Relaxed structures: TiTaNi2Si2

One point defect at a time was put into TiTaNi2Si2: Si vacancy (10-fold site); Si vacancy (14-fold site); Ti vacancy. The perfect cell has 24 atoms. Its lattice was held, and the atoms relaxed.

A neutral Si vacancy (10-fold site) in TiTaNi2Si2 (Amm2), 24-atom cell, relaxed in r2SCAN:
23
Lattice="-3.2304 -1.9651 -6.402 3.2304 1.9651 -6.402 6.4608 -3.9303 0" pbc="T T T"
Ni 3.171 -1.972 -11.832
Ni 4.846 -1.965 -9.781
Ni 1.48 -1.938 -9.84
Si 3.216 -3.905 -9.477
Si 6.456 -3.907 -9.448
Si 3.235 -0.024 -9.448
Ti -0.027 -2.006 -7.672
Ti 3.207 -1.993 -7.67
Ti 6.484 -1.937 -7.67
Si 1.615 -3.93 -7.058
Si 4.948 -3.921 -7.088
Si 4.743 -0.009 -7.088
Ni 0.276 0.005 -5.667
Ni 2.954 -0.005 -5.667
Ni 3.289 -3.923 -5.43
Ta -1.615 -1.965 -5.227
Ta 1.603 -2 -5.189
Ta 4.846 -1.965 -5.231
Ta 8.089 -1.93 -5.189
Ni 1.615 0 -3.452
Ni 4.981 -3.957 -3.438
Si 3.245 -1.99 -3.075
Ti 6.487 -3.889 -1.27

A neutral Si vacancy (10-fold site) in TiTaNi2Si2 (Amm2), 24-atom cell, relaxed in PBEsol:
23
Lattice="-3.2095 -1.9649 -6.357 3.2095 1.9649 -6.357 6.419 -3.9299 0" pbc="T T T"
Ni 3.159 -1.973 -11.748
Ni 1.477 -1.943 -9.771
Ni 4.814 -1.965 -9.707
Si 3.198 -3.905 -9.4
Si 6.43 -3.904 -9.378
Si 3.199 -0.025 -9.378
Ti -0.023 -1.996 -7.612
Ti 3.181 -1.984 -7.609
Ti 6.448 -1.946 -7.609
Si 4.9 -3.919 -7.063
Si 4.728 -0.011 -7.063
Si 1.605 -3.93 -7.035
Ni 0.263 0.005 -5.624
Ni 2.947 -0.005 -5.624
Ni 3.26 -3.922 -5.391
Ta -1.605 -1.965 -5.194
Ta 1.592 -1.999 -5.151
Ta 4.814 -1.965 -5.192
Ta 8.036 -1.931 -5.151
Ni 4.942 -3.952 -3.414
Ni 1.605 0 -3.423
Si 3.221 -1.99 -3.042
Ti 6.442 -3.899 -1.255

A neutral Si vacancy (14-fold site) in TiTaNi2Si2 (Amm2), 24-atom cell, relaxed in r2SCAN:
23
Lattice="-3.2304 -1.9651 -6.402 3.2304 1.9651 -6.402 6.4608 -3.9303 0" pbc="T T T"
Ni 3.23 -1.965 -11.986
Ni 1.828 -2.048 -9.875
Ni 4.632 -1.883 -9.875
Si 3.362 -3.946 -9.387
Si 3.099 0.016 -9.387
Ti 6.468 -2.011 -7.759
Ti -0.007 -1.919 -7.759
Ti 3.23 -1.965 -7.625
Si 1.611 -3.937 -7.164
Si 4.849 0.006 -7.164
Si 4.856 -3.937 -7.125
Si 1.605 0.007 -7.125
Ni 0 0 -5.505
Ni 3.228 -3.925 -5.394
Ni 3.233 -0.005 -5.394
Ta 1.561 -1.97 -5.251
Ta 4.9 -1.961 -5.251
Ta -1.625 -1.969 -5.158
Ta 8.086 -1.962 -5.158
Ni 5.035 -3.84 -3.454
Ni 1.425 -0.09 -3.454
Si 3.23 -1.965 -3.136
Ti 0 0 -1.187

A neutral Si vacancy (14-fold site) in TiTaNi2Si2 (Amm2), 24-atom cell, relaxed in PBEsol:
23
Lattice="-3.2095 -1.9649 -6.357 3.2095 1.9649 -6.357 6.419 -3.9299 0" pbc="T T T"
Ni 3.21 -1.965 -11.888
Ni 1.792 -2.035 -9.793
Ni 4.627 -1.895 -9.793
Si 3.305 -3.943 -9.328
Si 3.115 0.013 -9.328
Ti 6.425 -2.011 -7.702
Ti -0.006 -1.918 -7.702
Ti 3.21 -1.965 -7.569
Si 1.595 -3.937 -7.128
Si 4.826 -3.937 -7.098
Si 1.593 0.007 -7.098
Si 4.824 0.007 -7.128
Ni 0 0 -5.463
Ni 3.206 -3.928 -5.363
Ni 3.214 -0.002 -5.363
Ta 1.558 -1.967 -5.209
Ta 4.861 -1.963 -5.209
Ta -1.62 -1.966 -5.114
Ta 8.039 -1.964 -5.114
Ni 4.983 -3.854 -3.42
Ni 1.436 -0.076 -3.42
Si 3.21 -1.965 -3.103
Ti 0 0 -1.178

A neutral Ti vacancy in TiTaNi2Si2 (Amm2), 24-atom cell, relaxed in r2SCAN:
23
Lattice="-3.2304 -1.9651 -6.402 3.2304 1.9651 -6.402 6.4608 -3.9303 0" pbc="T T T"
Ni 3.233 -2.004 -11.696
Ni 5.035 -1.973 -9.873
Ni 1.353 -1.96 -9.815
Si 3.23 0 -9.542
Si 6.465 -3.918 -9.351
Ti 3.233 -1.987 -7.728
Ti 6.461 -1.965 -7.605
Si 1.454 -0.098 -7.153
Si 5.007 0.098 -7.153
Si 4.996 -4.019 -7.1
Si 1.464 -3.841 -7.1
Ni 3.23 0 -5.659
Ni 3.23 -3.93 -5.583
Ni 6.459 -3.891 -5.295
Ta 8.17 -1.991 -5.254
Ta 4.752 -1.94 -5.254
Ta -1.64 -1.985 -5.227
Ta 1.64 -1.945 -5.227
Ni 4.656 -3.922 -3.471
Ni 1.878 -0.005 -3.413
Si 6.461 -1.965 -3.203
Si 3.226 -1.977 -2.949
Ti 6.459 -3.909 -1.326

A neutral Ti vacancy in TiTaNi2Si2 (Amm2), 24-atom cell, relaxed in PBEsol:
23
Lattice="-3.2095 -1.9649 -6.357 3.2095 1.9649 -6.357 6.419 -3.9299 0" pbc="T T T"
Ni 3.206 -2.012 -11.618
Ni 4.994 -1.973 -9.8
Ni 1.36 -1.964 -9.723
Si 3.21 -3.93 -9.523
Si 3.21 0 -9.457
Si 6.423 -3.919 -9.301
Ti 3.224 -1.988 -7.666
Ti 6.419 -1.965 -7.552
Si 4.966 -4.033 -7.079
Si 1.453 -3.827 -7.079
Si 1.457 -0.106 -7.121
Si 4.962 0.106 -7.121
Ni 3.21 0 -5.591
Ni 3.21 -3.93 -5.546
Ni 6.423 -3.883 -5.261
Ta -1.623 -1.982 -5.185
Ta 8.113 -1.984 -5.219
Ta 1.623 -1.947 -5.185
Ta 4.725 -1.946 -5.219
Ni 4.635 -3.922 -3.443
Ni 1.849 -0.001 -3.366
Si 3.205 -1.976 -2.944
Ti 6.405 -3.907 -1.309
